Relaxed structures: Li3MgRh4Zn4

In Li3MgRh4Zn4, every Rh atom was replaced by Ru or Pt. Each began in the structure of Li3MgRh4Zn4, and the atoms and the lattice relaxed within its symmetry.

Li3MgRh4Zn4 (Cm), relaxed in vdW-DF3-opt1 (Quantum ESPRESSO):
{"group": "Cm", "cell": {"a": 5.895, "b": 8.338, "c": 6.656, "beta": 102.63}, "sites": [["Li", "2a", 0.1468, 0.5, 0.5886], ["Li", "4b", 0.2503, 0.2459, 0.0014], ["Mg", "2a", 0.1508, 0, 0.5968], ["Rh", "2a", 0.4735, 0.5, 0.9259], ["Rh", "2a", 0.4904, 0, 0.9211], ["Rh", "4b", 0.0839, 0.246, 0.3388], ["Zn", "2a", 0.305, 0.5, 0.2518], ["Zn", "2a", 0.3181, 0, 0.2435], ["Zn", "4b", 0.4179, 0.2511, 0.674]]}

Li3MgRh4Zn4 (Cm), relaxed in r2SCAN+SOC (our DFT code):
{"group": "Cm", "cell": {"a": 5.96, "b": 8.34, "c": 6.643, "beta": 102.79}, "sites": [["Li", "2a", 0.1473, 0.5, 0.5912], ["Li", "4b", 0.2498, 0.2455, 0.9992], ["Mg", "2a", 0.1519, 0, 0.5996], ["Rh", "2a", 0.4734, 0.5, 0.9273], ["Rh", "2a", 0.4913, 0, 0.923], ["Rh", "4b", 0.0835, 0.2458, 0.3379], ["Zn", "2a", 0.3055, 0.5, 0.2533], ["Zn", "2a", 0.3181, 0, 0.2442], ["Zn", "4b", 0.4174, 0.2513, 0.6716]]}

Li3MgRh4Zn4 (Cm), relaxed in HSE06 (our DFT code):
{"group": "Cm", "cell": {"a": 6.053, "b": 8.342, "c": 6.617, "beta": 103.13}, "sites": [["Li", "2a", 0.1482, 0.5, 0.5958], ["Li", "4b", 0.2496, 0.2473, 0.9987], ["Mg", "2a", 0.1511, 0, 0.6012], ["Rh", "2a", 0.4776, 0.5, 0.9287], ["Rh", "2a", 0.4872, 0, 0.9245], ["Rh", "4b", 0.0836, 0.2452, 0.3353], ["Zn", "2a", 0.3055, 0.5, 0.254], ["Zn", "2a", 0.3202, 0, 0.2483], ["Zn", "4b", 0.4164, 0.251, 0.6677]]}

Li3MgRu4Zn4 (Cm), relaxed in PBEsol (our DFT code):
{"group": "Cm", "cell": {"a": 4.965, "b": 8.59, "c": 7.473, "beta": 90.45}, "sites": [["Li", "2a", 0.2234, 0, 0.4559], ["Li", "4b", 0.2147, 0.2466, 0.9518], ["Mg", "2a", 0.2236, 0.5, 0.4551], ["Ru", "2a", 0.0476, 0.5, 0.1158], ["Ru", "2a", 0.0478, 0, 0.1244], ["Ru", "4b", 0.0168, 0.2471, 0.6211], ["Zn", "2a", 0.3358, 0, 0.7859], ["Zn", "2a", 0.3376, 0.5, 0.8034], ["Zn", "4b", 0.3551, 0.2418, 0.2788]]}

Li3MgRu4Zn4 (Cm), relaxed in vdW-DF3-opt1 (Quantum ESPRESSO):
{"group": "Cm", "cell": {"a": 4.984, "b": 8.598, "c": 7.466, "beta": 90.26}, "sites": [["Li", "2a", 0.2233, 0, 0.4567], ["Li", "4b", 0.2114, 0.2468, 0.951], ["Mg", "2a", 0.2236, 0.5, 0.4558], ["Ru", "2a", 0.0497, 0.5, 0.1164], ["Ru", "2a", 0.0502, 0, 0.1248], ["Ru", "4b", 0.0125, 0.2472, 0.6205], ["Zn", "2a", 0.3393, 0, 0.7873], ["Zn", "2a", 0.3413, 0.5, 0.8044], ["Zn", "4b", 0.3569, 0.242, 0.2778]]}

Li3MgPt4Zn4 (Cm), relaxed in PBEsol (our DFT code):
{"group": "Cm", "cell": {"a": 5.609, "b": 8.592, "c": 6.982, "beta": 101.48}, "sites": [["Li", "2a", 0.1455, 0.5, 0.5804], ["Li", "4b", 0.2542, 0.2492, 0.0169], ["Mg", "2a", 0.1458, 0, 0.5797], ["Pt", "2a", 0.4746, 0.5, 0.908], ["Pt", "2a", 0.4799, 0, 0.9072], ["Pt", "4b", 0.0878, 0.2492, 0.3531], ["Zn", "2a", 0.3039, 0.5, 0.233], ["Zn", "2a", 0.3115, 0, 0.2305], ["Zn", "4b", 0.4219, 0.2501, 0.6886]]}

Li3MgPt4Zn4 (Cm), relaxed in vdW-DF3-opt1 (Quantum ESPRESSO):
{"group": "Cm", "cell": {"a": 5.64, "b": 8.59, "c": 6.973, "beta": 101.59}, "sites": [["Li", "2a", 0.1454, 0.5, 0.5808], ["Li", "4b", 0.2541, 0.2492, 0.0163], ["Mg", "2a", 0.1457, 0, 0.5805], ["Pt", "2a", 0.4746, 0.5, 0.9082], ["Pt", "2a", 0.4798, 0, 0.9071], ["Pt", "4b", 0.0879, 0.2488, 0.3526], ["Zn", "2a", 0.3036, 0.5, 0.2335], ["Zn", "2a", 0.3123, 0, 0.2311], ["Zn", "4b", 0.4219, 0.2501, 0.6885]]}

Li3MgPt4Zn4 (Cm), relaxed in r2SCAN+SOC (our DFT code):
{"group": "Cm", "cell": {"a": 5.631, "b": 8.618, "c": 7.014, "beta": 101.56}, "sites": [["Li", "2a", 0.1451, 0.5, 0.5805], ["Li", "4b", 0.2543, 0.2491, 0.0172], ["Mg", "2a", 0.1456, 0, 0.5804], ["Pt", "2a", 0.4738, 0.5, 0.9066], ["Pt", "2a", 0.4795, 0, 0.9061], ["Pt", "4b", 0.0886, 0.2487, 0.3547], ["Zn", "2a", 0.3036, 0.5, 0.232], ["Zn", "2a", 0.3113, 0, 0.2295], ["Zn", "4b", 0.4222, 0.2501, 0.6885]]}

Li3MgPt4Zn4 (Cm), relaxed in HSE06 (our DFT code):
{"group": "Cm", "cell": {"a": 5.684, "b": 8.668, "c": 7.016, "beta": 101.68}, "sites": [["Li", "2a", 0.145, 0.5, 0.5812], ["Li", "4b", 0.2543, 0.2493, 0.0174], ["Mg", "2a", 0.1456, 0, 0.5813], ["Pt", "2a", 0.4743, 0.5, 0.9071], ["Pt", "2a", 0.4792, 0, 0.9065], ["Pt", "4b", 0.0885, 0.2482, 0.3537], ["Zn", "2a", 0.3036, 0.5, 0.2327], ["Zn", "2a", 0.312, 0, 0.2305], ["Zn", "4b", 0.4218, 0.25, 0.6873]]}
